Relaxed structures: VPt3Se6Te2

A uniaxial stress strained VPt3Se6Te2 along [11-20]. Positive strain is tensile. The atoms and the rest of the lattice relaxed, so that the only stress is the imposed one.

VPt3Se6Te2 (P3m1), spin-polarized, relaxed in r2SCAN+D3(BJ) (VASP):
{"group": "P3m1", "cell": {"a": 3.78, "c": 21.093}, "sites": [["Pt", "1a", 0, 0, 0.5001], ["Pt", "1a", 0, 0, 0.7584], ["Pt", "1a", 0, 0, 0.9968], ["Se", "1b", "1/3", "2/3", 0.0574], ["Se", "1b", "1/3", "2/3", 0.3093], ["Se", "1b", "1/3", "2/3", 0.8188], ["Se", "1c", "2/3", "1/3", 0.1809], ["Se", "1c", "2/3", "1/3", 0.6983], ["Se", "1c", "2/3", "1/3", 0.9371], ["Te", "1b", "1/3", "2/3", 0.5709], ["Te", "1c", "2/3", "1/3", 0.4288], ["V", "1a", 0, 0, 0.2432]]}

VPt3Se6Te2 (P3m1), -2% uniaxial strain along [11-20], spin-polarized, relaxed in r2SCAN+D3(BJ) (VASP):
{"group": "Cm", "cell": {"a": 6.609, "b": 3.705, "c": 21.306, "beta": 90.91}, "sites": [["Pt", "2a", 0.0029, 0, 0.0023], ["Pt", "2a", 0.4955, 0.5, 0.5014], ["Pt", "2a", 0.4999, 0.5, 0.2403], ["Se", "2a", 0.1661, 0.5, 0.1801], ["Se", "2a", 0.1671, 0.5, 0.6917], ["Se", "2a", 0.169, 0.5, 0.9418], ["Se", "2a", 0.3334, 0, 0.3004], ["Se", "2a", 0.3365, 0, 0.0619], ["Se", "2a", 0.3374, 0, 0.82], ["Te", "2a", 0.1636, 0.5, 0.4304], ["Te", "2a", 0.3278, 0, 0.5725], ["V", "2a", 0.001, 0, 0.7573]]}

VPt3Se6Te2 (P3m1), -2% uniaxial strain along [11-20], spin-polarized, relaxed in rev-vdW-DF2 (VASP):
{"group": "Cm", "cell": {"a": 6.649, "b": 3.732, "c": 21.057, "beta": 90.81}, "sites": [["Pt", "2a", 0, 0, 0.241], ["Pt", "2a", 0.0018, 0, 0.0044], ["Pt", "2a", 0.4971, 0.5, 0.4977], ["Se", "2a", 0.1665, 0.5, 0.1793], ["Se", "2a", 0.1679, 0.5, 0.692], ["Se", "2a", 0.1683, 0.5, 0.9426], ["Se", "2a", 0.3332, 0, 0.3023], ["Se", "2a", 0.3347, 0, 0.8215], ["Se", "2a", 0.3351, 0, 0.0653], ["Te", "2a", 0.1656, 0.5, 0.4254], ["Te", "2a", 0.3289, 0, 0.5705], ["V", "2a", 0.0009, 0, 0.758]]}

VPt3Se6Te2 (P3m1), -1% uniaxial strain along [11-20], spin-polarized, relaxed in r2SCAN+D3(BJ) (VASP):
{"group": "Cm", "cell": {"a": 6.592, "b": 3.743, "c": 21.152, "beta": 90.49}, "sites": [["Pt", "2a", 0.0016, 0, 0.0029], ["Pt", "2a", 0.4969, 0.5, 0.5002], ["Pt", "2a", 0.4998, 0.5, 0.241], ["Se", "2a", 0.1663, 0.5, 0.1807], ["Se", "2a", 0.1676, 0.5, 0.6912], ["Se", "2a", 0.168, 0.5, 0.9424], ["Se", "2a", 0.3332, 0, 0.3011], ["Se", "2a", 0.3352, 0, 0.0626], ["Se", "2a", 0.3367, 0, 0.8199], ["Te", "2a", 0.1646, 0.5, 0.4293], ["Te", "2a", 0.3294, 0, 0.5715], ["V", "2a", 0.0007, 0, 0.7571]]}

VPt3Se6Te2 (P3m1), -1% uniaxial strain along [11-20], spin-polarized, relaxed in rev-vdW-DF2 (VASP):
{"group": "Cm", "cell": {"a": 6.623, "b": 3.77, "c": 20.955, "beta": 90.39}, "sites": [["Pt", "2a", 0.0009, 0, 0.0047], ["Pt", "2a", 0.4985, 0.5, 0.4972], ["Pt", "2a", 0.4999, 0.5, 0.2413], ["Se", "2a", 0.1666, 0.5, 0.1796], ["Se", "2a", 0.1675, 0.5, 0.6917], ["Se", "2a", 0.1676, 0.5, 0.9429], ["Se", "2a", 0.3332, 0, 0.3026], ["Se", "2a", 0.3341, 0, 0.8213], ["Se", "2a", 0.3342, 0, 0.0656], ["Te", "2a", 0.1662, 0.5, 0.4251], ["Te", "2a", 0.3309, 0, 0.5701], ["V", "2a", 0.0005, 0, 0.7579]]}

VPt3Se6Te2 (P3m1), +1% uniaxial strain along [11-20], spin-polarized, relaxed in r2SCAN+D3(BJ) (VASP):
{"group": "Cm", "cell": {"a": 6.51, "b": 3.818, "c": 21.019, "beta": 90.43}, "sites": [["Pt", "2a", 0.0001, 0, 0.2416], ["Pt", "2a", 0.0018, 0, 0.0036], ["Pt", "2a", 0.4973, 0.5, 0.4991], ["Se", "2a", 0.1667, 0.5, 0.3017], ["Se", "2a", 0.1684, 0.5, 0.0632], ["Se", "2a", 0.1686, 0.5, 0.8201], ["Se", "2a", 0.3334, 0, 0.1812], ["Se", "2a", 0.334, 0, 0.6908], ["Se", "2a", 0.335, 0, 0.9429], ["Te", "2a", 0.1631, 0.5, 0.5705], ["Te", "2a", 0.3317, 0, 0.4284], ["V", "2a", 0.4999, 0.5, 0.7569]]}

VPt3Se6Te2 (P3m1), +1% uniaxial strain along [11-20], spin-polarized, relaxed in rev-vdW-DF2 (VASP):
{"group": "Cm", "cell": {"a": 6.57, "b": 3.846, "c": 20.776, "beta": 90.38}, "sites": [["Pt", "2a", 0.0007, 0, 0.0051], ["Pt", "2a", 0.4988, 0.5, 0.4966], ["Pt", "2a", 0.4999, 0.5, 0.2417], ["Se", "2a", 0.1665, 0.5, 0.3029], ["Se", "2a", 0.1674, 0.5, 0.8212], ["Se", "2a", 0.1674, 0.5, 0.0659], ["Se", "2a", 0.3332, 0, 0.18], ["Se", "2a", 0.334, 0, 0.6915], ["Se", "2a", 0.334, 0, 0.9434], ["Te", "2a", 0.1647, 0.5, 0.5694], ["Te", "2a", 0.333, 0, 0.4246], ["V", "2a", 0.0005, 0, 0.7578]]}

VPt3Se6Te2 (P3m1), +2% uniaxial strain along [11-20], spin-polarized, relaxed in r2SCAN+D3(BJ) (VASP):
{"group": "Cm", "cell": {"a": 6.49, "b": 3.856, "c": 20.916, "beta": 90.8}, "sites": [["Pt", "2a", 0.0004, 0, 0.2418], ["Pt", "2a", 0.0029, 0, 0.0038], ["Pt", "2a", 0.4959, 0.5, 0.4986], ["Se", "2a", 0.1671, 0.5, 0.3019], ["Se", "2a", 0.1691, 0.5, 0.8202], ["Se", "2a", 0.1696, 0.5, 0.0634], ["Se", "2a", 0.3335, 0, 0.1814], ["Se", "2a", 0.3336, 0, 0.6908], ["Se", "2a", 0.3359, 0, 0.9432], ["Te", "2a", 0.1613, 0.5, 0.57], ["Te", "2a", 0.3307, 0, 0.428], ["V", "2a", 0.4999, 0.5, 0.757]]}

VPt3Se6Te2 (P3m1), +2% uniaxial strain along [11-20], spin-polarized, relaxed in rev-vdW-DF2 (VASP):
{"group": "Cm", "cell": {"a": 6.546, "b": 3.884, "c": 20.693, "beta": 90.76}, "sites": [["Pt", "2a", 0.0013, 0, 0.0052], ["Pt", "2a", 0.4978, 0.5, 0.4964], ["Pt", "2a", 0.4998, 0.5, 0.2418], ["Se", "2a", 0.1664, 0.5, 0.3029], ["Se", "2a", 0.168, 0.5, 0.066], ["Se", "2a", 0.1681, 0.5, 0.8211], ["Se", "2a", 0.333, 0, 0.1801], ["Se", "2a", 0.3344, 0, 0.6915], ["Se", "2a", 0.3345, 0, 0.9435], ["Te", "2a", 0.1632, 0.5, 0.5691], ["Te", "2a", 0.3325, 0, 0.4245], ["V", "2a", 0.001, 0, 0.7578]]}

VPt3Se6Te2 (P3m1), +2% uniaxial strain along [11-20], other dimensions held, spin-polarized, relaxed in r2SCAN+D3(BJ) (VASP):
{"group": "Cm", "cell": {"a": 6.548, "b": 3.856, "c": 21.089, "beta": 90.0}, "sites": [["Pt", "2a", 0.0005, 0, 0.7577], ["Pt", "2a", 0.003, 0, 0.9965], ["Pt", "2a", 0.4969, 0.5, 0.5009], ["Se", "2a", 0.1655, 0.5, 0.6984], ["Se", "2a", 0.1662, 0.5, 0.1813], ["Se", "2a", 0.168, 0.5, 0.9375], ["Se", "2a", 0.3344, 0, 0.3093], ["Se", "2a", 0.3353, 0, 0.8174], ["Se", "2a", 0.3378, 0, 0.0563], ["Te", "2a", 0.1604, 0.5, 0.4305], ["Te", "2a", 0.3335, 0, 0.5706], ["V", "2a", 0.4984, 0.5, 0.2437]]}

VPt3Se6Te2 (P3m1), +2% uniaxial strain along [11-20], other dimensions held, spin-polarized, relaxed in rev-vdW-DF2 (VASP):
{"group": "Cm", "cell": {"a": 6.596, "b": 3.884, "c": 20.862, "beta": 90.0}, "sites": [["Pt", "2a", 0.0004, 0, 0.7579], ["Pt", "2a", 0.0028, 0, 0.9948], ["Pt", "2a", 0.4975, 0.5, 0.5034], ["Se", "2a", 0.1648, 0.5, 0.1801], ["Se", "2a", 0.1654, 0.5, 0.6975], ["Se", "2a", 0.1679, 0.5, 0.9347], ["Se", "2a", 0.334, 0, 0.3085], ["Se", "2a", 0.3352, 0, 0.8189], ["Se", "2a", 0.3378, 0, 0.0558], ["Te", "2a", 0.1611, 0.5, 0.4315], ["Te", "2a", 0.3339, 0, 0.5744], ["V", "2a", 0.4993, 0.5, 0.2426]]}
